Relaxed structures from a DFT study of interstitial Mo in ZnO (P63mc)

They can include metastable forms and reference structures, such as a clean host or a free molecule. Learned potentials proposed many of the starting structures, and made any amorphous part.

A periodic cell (MoO70Zn70, charge +5, atomic moments summing to 0.9 μB), relaxed in r2SCAN:
141
Lattice="9.7064 5.604 -5.2116 3.2355 11.208 5.2116 11.3242 -2.802 5.2116" pbc="T T T"
O 8.078 4.636 -3.243
O 9.692 7.416 -3.242
O 11.306 4.656 -3.146
Zn 6.474 3.727 -2.568
Zn 9.675 3.717 -2.567
Zn 8.076 6.491 -2.608
Zn 11.276 6.513 -2.553
O 9.702 9.347 -0.666
O 1.628 0.919 -0.592
O 6.482 3.722 -0.603
O 9.697 3.718 -0.601
O 12.958 3.711 -0.597
O 16.197 3.699 -0.61
O 8.083 6.519 -0.633
O 14.584 6.508 -0.555
O 12.94 9.35 -0.589
O 11.311 12.129 -0.57
O 12.966 14.913 -0.565
O 11.311 6.526 -0.5
Zn 12.961 7.46 -0.313
Zn 6.458 1.865 0.018
Zn 9.702 1.858 0.018
Zn 12.95 1.855 0.036
Zn 4.869 4.639 -0.024
Zn 11.323 4.595 -0.013
Zn 14.579 4.614 0.004
Zn 17.828 4.634 -0.016
Zn 8.088 4.659 0.011
Zn 6.508 7.486 -0.014
Zn 9.644 7.501 -0.029
Zn 16.229 7.477 -0.034
Zn 11.29 10.235 0.029
Zn 8.105 10.302 -0.03
Zn 14.59 10.296 -0.043
Zn 3.232 1.859 0.081
Zn 12.928 13.035 0.092
O 1.621 4.577 1.94
O 19.447 7.466 1.935
O 8.166 10.331 1.936
O 14.62 10.301 1.942
O 16.091 13.108 1.937
O 4.839 -0.954 1.998
O 9.709 1.838 1.989
O 12.949 1.842 2.007
O 6.47 1.85 1.997
O 16.172 1.855 2.042
O 11.328 4.627 2.004
O 14.564 4.636 2.007
O 4.841 4.657 1.965
O 8.086 4.676 1.985
O 17.81 4.653 1.957
O 6.445 7.509 1.968
O 9.673 7.505 1.974
O 16.225 7.492 1.967
O 11.32 10.285 1.989
O 17.83 10.303 1.961
O 9.692 13.072 2.031
O 12.913 13.058 2.024
O 3.225 1.82 2.086
Zn 11.251 6.497 2.263
Zn 14.67 6.492 2.404
Zn 12.981 9.486 2.449
Zn 4.89 0.897 2.616
Zn 8.09 0.918 2.599
Zn 11.321 0.915 2.611
Zn 14.56 0.906 2.65
Zn 3.261 3.705 2.596
Zn 6.481 3.717 2.58
Zn 9.671 3.694 2.581
Zn 12.947 3.694 2.6
Zn 16.22 3.723 2.606
Zn 4.932 6.464 2.594
Zn 8.062 6.529 2.581
Zn 17.841 6.505 2.568
Zn 21.01 6.458 2.573
O 12.944 7.476 2.594
Zn 19.327 9.252 2.61
Zn 6.658 9.36 2.605
Zn 9.715 9.363 2.615
Zn 16.21 9.351 2.59
Zn 17.6 12.145 2.619
Zn 14.531 12.159 2.633
Zn 16.172 14.939 2.646
Zn 8.071 12.166 2.662
Zn 11.295 12.156 2.65
Zn 20.329 11.948 2.906
O 9.717 -1.929 4.519
O 17.82 6.538 4.544
O 4.802 6.556 4.536
O 19.424 9.371 4.545
O 8.089 0.89 4.572
O 11.321 0.905 4.582
O 14.565 0.911 4.621
O 6.459 3.726 4.56
O 9.66 3.717 4.576
O 16.21 3.737 4.597
O 12.941 3.759 4.617
O 8.029 6.523 4.553
O 14.526 6.575 4.625
O 6.443 9.348 4.565
O 9.696 9.338 4.585
O 16.179 9.342 4.561
O 12.953 9.361 4.561
O 8.07 12.138 4.627
O 11.321 12.136 4.61
O 14.564 12.139 4.596
O 17.812 12.138 4.574
O 21.02 12.102 4.633
O 11.31 6.568 4.656
Mo 12.878 7.477 4.71
Zn 11.311 -0.965 5.202
Zn 9.693 1.816 5.165
Zn 12.936 1.82 5.172
Zn 11.258 4.506 5.178
Zn 14.611 4.556 5.172
Zn 8.048 4.664 5.193
Zn 6.416 7.481 5.187
Zn 9.514 7.53 5.219
Zn 16.299 7.519 5.2
Zn 8.055 10.286 5.245
Zn 17.807 10.283 5.232
Zn 22.652 13.066 5.231
Zn 21.018 10.228 5.315
Zn 4.898 10.316 5.343
Zn 11.227 10.335 5.26
Zn 14.659 10.335 5.267
Zn 19.374 13.093 5.321
O 12.937 7.678 6.66
O 16.335 7.515 7.147
O 11.412 4.73 7.197
O 14.49 4.73 7.211
Zn 12.96 5.909 7.205
O 9.545 7.496 7.158
O 11.307 10.244 7.194
O 14.581 10.245 7.2
O 17.8 10.273 7.185
Zn 12.944 9.37 7.787
Zn 9.687 9.358 7.856
Zn 16.21 9.372 7.873
Zn 12.941 3.452 7.978
Zn 15.272 6.37 8.13

A periodic cell (MoO36Zn36, charge +4, atomic moments summing to 1.8 μB), relaxed in r2SCAN:
73
Lattice="9.7064 0 0 4.8532 8.406 0 0 0 10.4233" pbc="T T T"
Zn 6.44 1.922 -0.001
Mo 11.241 6.623 1.849
O 3.214 1.833 1.94
O 11.267 4.69 1.862
O 6.517 7.534 1.94
O 12.935 7.548 1.864
O 6.422 1.892 1.969
O 9.69 1.9 1.953
O 4.78 4.734 1.986
O 8.061 4.719 1.968
O 9.712 7.479 2.234
Zn 3.241 3.648 2.463
Zn 4.958 6.612 2.463
Zn 1.575 0.975 2.59
Zn 8.066 1.047 2.576
Zn 9.621 3.729 2.58
Zn 6.431 3.773 2.551
Zn 4.828 1.071 2.683
Zn 7.975 6.511 2.685
Zn 12.651 5.794 3.928
O 1.569 0.984 4.547
O 8.042 0.996 4.531
O 6.446 3.77 4.511
O 9.653 3.773 4.533
O 3.146 3.895 4.518
O 4.693 6.566 4.513
O 4.801 0.99 4.625
O 8.034 6.587 4.625
O 11.341 6.546 5.113
Zn 3.167 1.917 5.183
Zn 6.44 1.935 5.194
Zn 9.667 1.909 5.173
Zn 8.038 4.695 5.189
Zn 6.416 7.545 5.187
Zn 9.619 7.546 5.246
Zn 4.94 4.649 5.277
Zn 11.12 4.461 5.504
Zn 13.038 7.779 5.488
O 3.172 1.923 7.127
O 6.445 1.932 7.144
O 9.67 1.907 7.128
O 8.036 4.688 7.139
O 6.408 7.519 7.129
O 4.827 4.698 7.187
O 9.653 7.526 7.329
O 11.279 4.646 7.421
Zn 11.319 6.567 7.384
O 12.964 7.554 7.41
Zn 4.811 1.071 7.732
Zn 7.972 6.53 7.732
Zn 1.566 0.976 7.771
Zn 8.047 1.098 7.845
Zn 3.275 3.722 7.84
Zn 9.553 3.716 7.844
Zn 6.449 3.768 7.839
Zn 4.898 6.528 7.841
O 1.606 0.966 9.742
O 4.874 0.981 9.731
O 8.086 6.533 9.73
O 8.065 1.04 9.796
O 3.295 3.708 9.812
O 9.629 3.744 9.793
O 6.461 3.766 9.794
O 4.931 6.54 9.81
Zn 9.7 7.505 9.777
Zn 11.319 4.517 10.12
Zn 13.098 7.596 10.128
O 11.361 6.544 10.278
Zn 3.237 1.823 10.387
Zn 9.726 1.887 10.41
Zn 4.873 4.687 10.411
Zn 8.051 4.705 10.421
Zn 6.538 7.534 10.385

A periodic cell (MoO36Zn36, charge +4, atomic moments summing to 1.9 μB), relaxed in r2SCAN:
73
Lattice="9.7064 0 0 4.8532 8.406 0 0 0 10.4233" pbc="T T T"
Zn 9.733 7.51 -0.001
Zn 3.423 1.873 0.234
Zn 11.415 4.875 0.265
Zn 9.526 1.781 0.368
O 4.838 4.681 1.923
O 8.114 4.676 1.918
O 6.466 7.533 1.907
O 6.444 1.872 1.957
O 9.741 7.512 1.961
O 12.914 7.471 1.955
O 3.256 1.897 2.138
O 11.344 4.697 2.162
O 9.7 1.883 2.277
Zn 6.469 3.742 2.505
Zn 4.845 6.563 2.501
Zn 8.102 6.576 2.455
Zn 7.952 0.871 2.633
Zn 1.684 0.899 2.667
Zn 4.894 0.918 2.694
Zn 3.295 3.778 2.691
Zn 9.682 3.837 2.665
Zn 11.313 6.614 2.696
O 8.148 6.602 4.432
O 6.451 3.715 4.481
O 4.803 6.572 4.477
O 8.025 0.923 4.613
O 4.855 0.957 4.668
Zn 9.654 1.842 4.741
O 3.265 3.778 4.683
O 11.32 6.574 4.67
O 1.648 0.934 4.768
O 9.695 3.781 4.766
Zn 7.924 4.803 5.033
Zn 6.476 7.311 5.034
Zn 4.925 4.741 5.124
Zn 11.393 4.741 5.147
Zn 3.313 1.938 5.199
Zn 6.463 1.917 5.266
Zn 9.691 7.495 5.255
Zn 12.959 7.482 5.265
Zn 1.523 0.769 6.928
Zn 9.49 3.75 6.887
O 7.968 4.781 7.04
O 6.492 7.341 7.042
O 5.025 4.785 7.096
O 6.439 1.876 7.234
O 9.707 7.485 7.219
O 12.92 7.466 7.233
O 9.743 1.909 7.445
O 3.035 1.994 7.385
O 11.314 4.45 7.393
Zn 3.546 3.917 7.704
Zn 4.804 0.94 7.836
Zn 6.527 3.734 7.832
Zn 11.296 6.514 7.834
Zn 4.867 6.61 7.83
Zn 8.102 6.56 7.836
Zn 8.025 0.914 7.892
Mo 11.168 2.761 8.779
O 4.85 0.962 9.786
O 3.134 3.709 9.767
O 6.493 3.76 9.785
O 11.326 6.548 9.787
O 4.867 6.581 9.783
O 8.104 6.57 9.792
O 8.095 0.958 9.857
O 1.618 1.155 9.889
O 9.873 3.665 9.916
Zn 6.458 1.893 10.42
Zn 4.909 4.728 10.406
Zn 8.12 4.694 10.364
Zn 6.486 7.529 10.352
Zn 12.937 7.479 10.419

A periodic cell (MoO36Zn36, charge +2, atomic moments summing to 1.9 μB), relaxed in r2SCAN:
73
Lattice="9.7064 0 0 4.8532 8.406 0 0 0 10.4233" pbc="T T T"
Zn 9.69 1.836 0.04
Zn 6.489 1.892 0.049
Zn 4.867 4.711 0.049
Zn 6.427 7.495 0.042
Zn 3.238 1.886 0.059
Zn 12.886 7.466 0.114
Mo 9.966 5.819 1.321
O 11.273 4.375 1.711
O 9.36 7.66 1.684
O 9.657 1.823 2.005
O 3.227 1.907 2.016
O 6.481 1.92 2.018
O 4.877 4.704 2.017
O 8.267 4.812 2.047
O 6.377 7.506 2.008
O 12.881 7.468 2.098
Zn 1.608 0.965 2.611
Zn 4.853 0.985 2.606
Zn 3.25 3.771 2.605
Zn 6.5 3.787 2.614
Zn 8.057 0.93 2.677
Zn 4.809 6.561 2.679
Zn 9.745 3.543 2.817
Zn 7.907 6.728 2.833
Zn 11.453 6.651 3.108
O 4.878 0.942 4.578
O 1.618 0.968 4.576
O 8.105 0.96 4.638
O 3.226 3.818 4.574
O 6.511 3.796 4.564
O 4.853 6.592 4.64
O 9.758 3.763 4.717
O 8.106 6.615 4.728
O 11.377 6.607 4.992
Zn 3.238 1.916 5.129
Zn 6.494 1.927 5.193
Zn 4.884 4.715 5.2
Zn 8.107 4.705 5.244
Zn 9.726 1.856 5.284
Zn 6.437 7.548 5.289
Zn 11.366 4.675 5.392
Zn 9.699 7.559 5.392
Zn 13.057 7.575 5.418
O 3.193 1.887 7.101
O 9.695 1.845 7.237
O 6.508 1.912 7.159
O 4.881 4.724 7.168
O 8.071 4.679 7.206
O 6.416 7.52 7.242
O 11.329 4.673 7.386
O 9.672 7.523 7.399
O 12.932 7.5 7.369
Zn 4.848 1.088 7.712
Zn 3.331 3.715 7.747
Zn 9.649 3.703 7.782
Zn 6.449 3.752 7.822
Zn 7.99 6.529 7.771
Zn 1.626 0.971 7.876
Zn 8.068 0.978 7.912
Zn 4.848 6.546 7.915
Zn 11.32 6.568 7.853
O 4.867 1.139 9.692
O 3.384 3.69 9.718
O 1.633 0.959 9.846
O 6.437 3.74 9.805
O 9.645 3.691 9.778
O 8.003 6.528 9.773
O 8.061 0.907 9.879
O 4.795 6.567 9.881
Zn 9.538 7.707 9.931
Zn 11.417 4.448 10.012
O 11.199 6.501 10.044
Zn 8.016 4.639 10.302

A periodic cell (MoO36Zn36, charge +2, atomic moments summing to 1.8 μB), relaxed in r2SCAN:
73
Lattice="9.7064 0 0 4.8532 8.406 0 0 0 10.4233" pbc="T T T"
Zn 3.188 1.816 0.026
Zn 9.695 1.875 0.012
Zn 8.078 4.67 0.018
Zn 11.284 4.67 0.001
Zn 12.855 7.496 0.054
Mo 5.641 6.123 1.252
O 4.949 4.365 1.725
O 6.458 1.843 1.943
O 6.727 7.543 1.92
O 9.703 7.485 1.949
O 9.715 1.85 1.98
O 3.217 1.878 1.975
O 8.086 4.678 2.011
O 11.349 4.676 1.968
O 12.75 7.581 2.026
Zn 4.84 0.934 2.559
Zn 1.619 0.955 2.621
Zn 8.067 1.013 2.626
Zn 3.244 3.741 2.569
Zn 9.744 3.718 2.558
Zn 11.233 6.516 2.62
Zn 6.553 3.615 2.655
Zn 8.225 6.525 2.7
Zn 4.335 6.807 3.243
O 4.856 0.941 4.526
O 9.731 3.737 4.523
O 3.261 3.783 4.54
O 1.606 0.93 4.596
O 8.073 0.946 4.597
O 6.447 3.757 4.592
O 8.077 6.56 4.646
O 11.337 6.551 4.594
Zn 3.257 1.89 5.119
Zn 8.123 4.65 5.136
O 4.772 6.615 5.068
Zn 6.44 1.874 5.2
Zn 9.688 1.895 5.188
Zn 11.32 4.677 5.193
Zn 9.725 7.512 5.199
Zn 4.851 4.636 5.291
Zn 6.52 7.526 5.317
Zn 12.741 7.611 5.45
O 3.265 1.867 7.089
O 8.112 4.627 7.092
O 6.466 1.811 7.155
O 9.658 1.893 7.152
O 11.284 4.685 7.159
O 9.755 7.499 7.154
O 4.852 4.617 7.302
O 6.507 7.484 7.38
O 12.901 7.491 7.373
Zn 4.821 6.519 7.613
Zn 1.608 1.078 7.684
Zn 3.144 3.702 7.727
Zn 6.547 3.67 7.695
Zn 8.223 6.452 7.671
Zn 4.837 0.936 7.815
Zn 9.696 3.735 7.839
Zn 8.085 0.981 7.88
Zn 11.281 6.509 7.882
O 1.582 1.016 9.681
O 6.596 3.622 9.668
O 3.103 3.657 9.709
O 8.208 6.466 9.659
Zn 6.67 7.563 9.657
O 4.822 0.944 9.787
O 8.115 0.907 9.827
O 9.682 3.731 9.803
O 11.315 6.524 9.83
O 4.856 6.524 9.942
Zn 4.847 4.205 10.013
Zn 6.489 1.796 10.415
Zn 9.707 7.48 10.419

A periodic cell (MoO36Zn36, charge +6), relaxed in HSE06:
73
Lattice="9.7064 0 0 4.8532 8.406 0 0 0 10.4233" pbc="T T T"
Zn 4.964 4.775 0.005
Zn 11.198 4.778 0.005
O 3.204 2.095 1.342
Zn 3.226 0.265 1.777
O 6.453 1.877 1.931
O 9.697 1.88 1.93
O 8.077 4.597 1.895
O 4.855 4.689 1.934
O 11.298 4.691 1.933
O 12.929 7.507 1.953
O 6.541 7.561 1.982
O 9.615 7.562 1.979
Zn 8.077 0.975 2.545
Zn 3.222 3.844 2.532
Zn 6.454 3.733 2.597
Zn 9.697 3.735 2.597
Zn 4.761 6.496 2.603
Zn 11.392 6.495 2.603
Zn 8.07 6.263 2.744
Zn 0.985 0.721 2.984
Zn 5.467 0.715 2.991
O 8.079 0.975 4.514
O 3.224 3.753 4.501
O 6.47 3.767 4.543
O 9.688 3.767 4.544
O 4.851 6.601 4.527
O 11.307 6.602 4.529
O 8.079 6.537 4.612
O 1.588 0.93 4.753
O 4.86 0.929 4.757
Zn 3.224 1.9 4.847
Zn 4.878 4.721 5.126
Zn 11.28 4.722 5.127
Zn 12.934 7.521 5.19
Zn 6.564 1.98 5.271
Zn 9.596 1.98 5.271
Zn 8.08 4.656 5.254
Zn 6.468 7.375 5.287
Zn 9.691 7.372 5.29
O 4.866 4.704 7.107
O 11.284 4.706 7.108
O 12.93 7.509 7.147
O 6.474 1.917 7.213
O 9.671 1.918 7.214
O 8.075 4.697 7.203
O 6.473 7.465 7.242
O 9.678 7.468 7.245
Zn 1.515 0.911 7.527
Zn 4.918 0.915 7.514
Zn 3.221 3.892 7.479
Zn 8.072 0.933 7.813
Zn 6.46 3.791 7.79
Zn 9.688 3.791 7.789
Zn 8.075 6.521 7.844
Zn 4.801 6.556 7.761
Zn 11.35 6.559 7.761
O 3.219 1.922 7.866
O 1.707 1.017 9.843
O 8.078 0.955 9.785
O 3.232 3.763 9.753
O 6.442 3.757 9.763
O 9.724 3.755 9.763
O 4.81 6.568 9.753
O 8.081 6.601 9.847
O 11.354 6.571 9.751
O 4.738 1.028 9.852
Mo 3.225 1.984 9.899
Zn 6.562 1.954 10.413
Zn 9.601 1.95 10.41
Zn 8.083 4.673 10.358
Zn 6.401 7.363 10.359
Zn 9.76 7.355 10.362
Zn 12.935 7.514 10.407

A periodic cell (MoO36Zn36, charge +5, net moment 1 μB), relaxed in HSE06:
73
Lattice="9.7064 0 0 4.8532 8.406 0 0 0 10.4233" pbc="T T T"
O 3.223 2.088 1.387
Zn 3.253 0.272 1.733
O 6.478 1.893 1.933
O 9.687 1.894 1.939
O 8.081 4.614 1.906
O 4.859 4.697 1.94
O 11.301 4.699 1.935
O 12.938 7.512 1.954
O 6.554 7.565 1.985
O 9.632 7.55 1.976
Zn 3.224 3.785 2.493
Zn 8.081 0.973 2.56
Zn 6.454 3.748 2.596
Zn 9.707 3.755 2.597
Zn 4.767 6.497 2.603
Zn 11.396 6.498 2.602
Zn 8.088 6.289 2.744
Zn 1.04 0.762 2.956
Zn 5.435 0.753 2.954
O 8.075 0.975 4.527
O 3.226 3.746 4.48
O 6.47 3.767 4.549
O 9.693 3.772 4.548
O 4.851 6.595 4.531
O 11.314 6.597 4.533
O 8.088 6.541 4.619
O 1.591 0.936 4.748
O 4.862 0.932 4.733
Zn 3.232 1.908 4.909
Zn 4.86 4.708 5.131
Zn 11.304 4.712 5.132
Zn 12.937 7.519 5.193
Zn 6.547 1.972 5.275
Zn 9.596 1.978 5.265
Zn 8.08 4.658 5.254
Zn 6.467 7.379 5.277
Zn 9.704 7.392 5.289
O 4.863 4.706 7.104
O 11.294 4.705 7.106
O 6.479 1.915 7.211
O 9.667 1.92 7.208
O 8.076 4.696 7.206
O 6.47 7.462 7.232
O 9.691 7.462 7.239
O 12.936 7.512 7.153
Zn 1.524 0.916 7.51
Zn 4.932 0.908 7.621
Zn 3.226 3.897 7.606
Zn 8.073 0.939 7.821
O 3.216 1.9 7.787
Zn 6.454 3.79 7.798
Zn 9.699 3.796 7.793
Zn 8.081 6.528 7.84
Zn 4.807 6.55 7.768
Zn 11.354 6.551 7.763
O 3.226 3.785 9.724
O 1.622 0.994 9.841
O 4.766 0.997 9.805
O 8.052 0.961 9.793
O 6.444 3.767 9.77
O 9.719 3.769 9.768
O 4.802 6.551 9.759
O 8.081 6.61 9.844
O 11.354 6.562 9.752
Mo 3.153 1.931 9.867
Zn 9.77 7.394 10.334
Zn 6.496 1.943 10.402
Zn 9.566 1.966 10.416
Zn 4.901 4.726 10.419
Zn 8.079 4.683 10.365
Zn 11.252 4.748 10.417
Zn 6.39 7.346 10.365
Zn 12.932 7.514 10.403

A periodic cell (MoO36Zn36, charge +4, net moment 2 μB), relaxed in HSE06:
73
Lattice="9.7064 0 0 4.8532 8.406 0 0 0 10.4233" pbc="T T T"
Zn 6.553 1.954 0.006
Zn 9.601 1.955 0.006
Zn 4.905 4.715 0.042
Zn 11.256 4.719 0.04
Zn 8.078 8.324 1.258
O 3.22 1.814 1.724
O 8.076 4.666 1.926
O 12.929 7.492 1.946
O 6.493 1.912 1.952
O 9.658 1.913 1.952
O 4.843 4.678 1.981
O 11.309 4.679 1.98
O 6.485 7.514 1.96
O 9.671 7.514 1.957
Zn 3.222 3.748 2.539
Zn 8.076 0.939 2.605
Zn 6.472 3.76 2.616
Zn 9.678 3.762 2.617
Zn 4.792 6.534 2.611
Zn 11.358 6.534 2.612
Zn 1.406 1.006 2.731
Zn 5.04 1.002 2.732
Zn 8.07 6.328 2.805
O 3.226 3.741 4.531
O 1.601 0.968 4.65
O 4.85 0.966 4.65
O 8.08 0.967 4.557
O 6.485 3.776 4.57
O 9.675 3.778 4.571
O 4.85 6.575 4.553
O 11.31 6.575 4.555
O 8.08 6.566 4.671
Zn 3.226 1.903 4.996
Zn 4.863 4.701 5.142
Zn 11.298 4.701 5.144
Zn 6.522 1.939 5.222
Zn 9.637 1.94 5.222
Zn 6.439 7.467 5.24
Zn 9.722 7.465 5.241
Zn 12.935 7.512 5.172
Zn 8.08 4.674 5.293
O 4.854 4.682 7.121
O 11.297 4.682 7.124
O 12.929 7.517 7.137
O 6.477 1.923 7.185
O 9.67 1.925 7.185
O 6.452 7.483 7.22
O 9.699 7.482 7.223
O 8.075 4.728 7.253
Zn 1.497 0.923 7.673
Zn 4.944 0.923 7.675
Zn 3.223 3.879 7.664
Zn 4.795 6.538 7.719
Zn 11.356 6.538 7.719
Zn 8.074 0.951 7.792
O 3.22 1.899 7.803
Zn 6.457 3.783 7.806
Zn 9.692 3.784 7.806
Zn 8.074 6.581 7.826
O 4.748 6.494 9.711
O 11.413 6.498 9.708
O 1.589 0.947 9.825
O 4.855 0.951 9.827
O 8.077 0.955 9.771
O 3.228 3.791 9.825
O 6.462 3.785 9.785
O 9.7 3.786 9.786
Mo 3.222 1.922 9.905
O 8.079 6.707 9.894
Zn 6.271 7.376 10.279
Zn 9.887 7.375 10.277
Zn 8.08 4.733 10.387
Zn 12.934 7.515 10.409

A periodic cell (MoO36Zn36, charge +3, net moment 3 μB), relaxed in HSE06:
73
Lattice="9.7064 0 0 4.8532 8.406 0 0 0 10.4233" pbc="T T T"
Zn 11.34 4.678 0.032
Zn 6.491 7.338 0.047
Zn 3.302 1.847 0.066
Zn 9.675 1.848 0.071
Zn 4.918 4.662 0.053
Zn 8.069 4.658 0.054
O 6.483 1.89 1.84
O 9.693 7.399 1.88
O 12.981 7.4 1.88
O 4.881 4.643 2.031
O 8.093 4.64 2.033
O 11.335 4.676 2.025
O 6.485 7.383 2.026
O 3.278 1.845 2.165
O 9.685 1.845 2.161
Zn 1.624 0.832 2.355
Zn 5.016 0.814 2.427
Zn 7.956 0.819 2.429
Zn 3.248 3.803 2.544
Zn 11.336 6.577 2.513
Zn 6.485 3.688 2.629
Zn 9.721 3.796 2.561
Zn 4.848 6.504 2.647
Zn 8.118 6.501 2.646
Zn 3.417 1.743 4.334
O 5.007 0.84 4.443
O 7.958 0.839 4.442
Zn 9.549 1.736 4.376
O 11.336 6.689 4.49
O 6.488 3.703 4.602
O 4.868 6.5 4.619
O 8.105 6.497 4.619
O 1.632 0.972 4.674
O 3.131 3.654 4.695
O 9.849 3.651 4.689
Zn 11.341 4.962 5.063
Zn 6.482 1.854 5.24
Zn 4.869 4.625 5.237
Zn 8.108 4.623 5.238
Zn 9.683 7.476 5.226
Zn 12.993 7.474 5.224
Zn 6.489 7.424 5.267
Mo 1.639 2.644 6.071
O 11.346 4.504 7.126
O 6.486 1.826 7.195
O 4.864 4.629 7.194
O 8.115 4.627 7.194
O 6.489 7.446 7.231
O 9.716 7.442 7.18
O 12.963 7.441 7.178
O 3.098 1.886 7.322
O 9.877 1.877 7.298
Zn 4.823 0.92 7.767
Zn 8.147 0.919 7.764
Zn 6.488 3.709 7.812
Zn 4.871 6.494 7.813
Zn 8.103 6.49 7.816
Zn 11.339 6.521 7.78
Zn 9.615 3.749 8.003
Zn 3.363 3.76 8.014
Zn 1.631 0.743 8.135
O 11.343 6.485 9.73
O 4.84 0.913 9.759
O 8.139 0.914 9.754
O 6.491 3.735 9.775
O 4.883 6.489 9.778
O 8.097 6.487 9.78
O 3.263 3.715 9.939
O 9.718 3.711 9.927
O 1.635 0.889 10.072
Zn 6.49 1.853 10.28
Zn 9.718 7.428 10.321
Zn 12.969 7.429 10.321

A periodic cell (MoO36Zn36, charge +2, net moment 2 μB), relaxed in HSE06:
73
Lattice="9.7064 0 0 4.8532 8.406 0 0 0 10.4233" pbc="T T T"
Zn 3.23 1.831 0.005
Zn 9.68 1.827 0.029
Zn 6.486 1.876 0.034
Zn 4.792 4.609 0.011
Zn 11.311 4.645 0.006
Zn 12.975 7.444 0.035
Zn 8.827 6.95 1.436
O 10.403 7.851 1.497
O 3.212 1.747 1.988
O 9.711 1.844 2.003
O 6.516 1.898 1.995
O 4.716 4.565 1.989
O 11.232 4.673 1.988
O 13.01 7.458 1.995
O 7.939 4.567 2.053
O 6.324 7.354 2.051
Zn 1.575 0.897 2.649
Zn 4.907 0.95 2.602
Zn 8.085 0.906 2.609
Zn 3.1 3.632 2.591
Zn 9.677 3.68 2.648
Zn 11.383 6.539 2.6
Zn 6.247 3.61 2.709
Zn 4.651 6.367 2.709
Mo 7.382 6.103 3.072
O 1.567 0.842 4.613
O 4.821 0.874 4.565
O 8.068 0.897 4.581
O 3.181 3.679 4.559
O 9.625 3.7 4.613
O 11.273 6.503 4.563
O 6.419 3.708 4.665
O 4.822 6.469 4.665
O 7.982 6.451 4.84
Zn 3.185 1.818 5.178
Zn 6.456 1.803 5.203
Zn 9.671 1.823 5.242
Zn 11.278 4.616 5.177
Zn 9.703 7.447 5.239
Zn 12.896 7.454 5.201
Zn 4.764 4.594 5.29
Zn 8.048 4.462 5.453
Zn 6.288 7.502 5.453
O 3.166 1.836 7.142
O 11.285 4.586 7.141
O 9.688 1.831 7.213
O 6.493 1.862 7.161
O 4.804 4.614 7.246
O 9.717 7.453 7.237
O 12.968 7.455 7.16
O 8.071 4.644 7.365
O 6.46 7.43 7.366
Zn 4.827 1.002 7.671
Zn 11.391 6.441 7.671
Zn 8.068 0.896 7.838
Zn 3.178 3.677 7.84
Zn 1.591 0.933 7.88
Zn 6.408 3.684 7.878
Zn 9.716 3.673 7.879
Zn 4.797 6.469 7.878
Zn 8.111 6.526 7.875
O 4.859 1.095 9.638
O 11.486 6.424 9.638
O 8.068 0.897 9.814
O 3.188 3.683 9.81
O 6.451 3.747 9.844
O 4.87 6.476 9.843
O 1.602 0.894 9.857
O 9.686 3.703 9.856
Zn 10.114 7.683 9.878
O 8.221 6.592 9.967
Zn 8.069 4.613 10.368
Zn 6.429 7.444 10.368

A periodic cell (MoO36Zn36, charge +1, net moment 3 μB), relaxed in HSE06:
73
Lattice="9.7064 0 0 4.8532 8.406 0 0 0 10.4233" pbc="T T T"
Zn 3.242 1.873 0.039
Zn 6.471 1.873 0.039
Zn 8.1 4.603 0.032
Zn 11.316 4.601 0.03
Zn 4.855 4.676 0.017
Zn 9.708 7.484 0.005
Mo 9.709 0.144 0.834
O 6.388 7.573 1.92
O 13.038 7.572 1.917
O 3.246 1.883 2.003
O 6.478 1.883 2.002
O 4.86 4.689 1.974
O 8.099 4.67 1.989
O 11.327 4.669 1.988
O 9.712 7.485 1.966
O 9.717 1.725 2.116
Zn 4.861 0.947 2.62
Zn 3.258 3.748 2.622
Zn 6.458 3.748 2.622
Zn 9.712 3.691 2.581
Zn 8.098 6.546 2.583
Zn 11.324 6.545 2.58
Zn 4.858 6.443 2.745
Zn 1.76 1.014 2.854
Zn 7.962 1.014 2.855
O 8.072 6.561 4.535
O 11.349 6.561 4.533
O 4.86 0.957 4.583
O 3.272 3.736 4.582
O 6.443 3.736 4.583
O 9.711 3.699 4.566
O 4.858 6.538 4.658
O 1.638 0.943 4.769
O 8.082 0.943 4.769
Zn 8.079 4.672 5.101
Zn 11.346 4.673 5.103
Zn 9.713 7.489 5.139
Zn 3.295 1.908 5.28
Zn 6.426 1.909 5.282
Zn 9.714 1.89 5.315
Zn 4.859 4.662 5.289
Zn 6.486 7.444 5.27
Zn 12.937 7.444 5.271
O 8.042 4.662 7.074
O 11.375 4.662 7.075
O 9.709 7.5 7.11
O 3.259 1.881 7.253
O 6.457 1.881 7.255
O 4.857 4.693 7.265
O 6.481 7.432 7.259
O 12.937 7.431 7.26
O 9.712 1.871 7.385
Zn 9.708 3.913 7.625
Zn 1.71 0.875 7.747
Zn 8.006 0.875 7.745
Zn 8.151 6.497 7.702
Zn 11.265 6.496 7.704
Zn 3.232 3.754 7.842
Zn 6.479 3.754 7.844
Zn 4.857 0.913 7.852
Zn 4.855 6.539 7.868
Zn 9.711 2.06 9.491
O 9.706 3.881 9.643
O 8.256 6.406 9.675
O 11.16 6.407 9.678
O 4.856 0.932 9.827
O 3.241 3.736 9.82
O 6.468 3.737 9.822
O 1.549 0.855 9.906
O 8.163 0.854 9.906
O 4.855 6.704 9.944
Zn 6.766 7.264 10.254
Zn 12.652 7.266 10.25
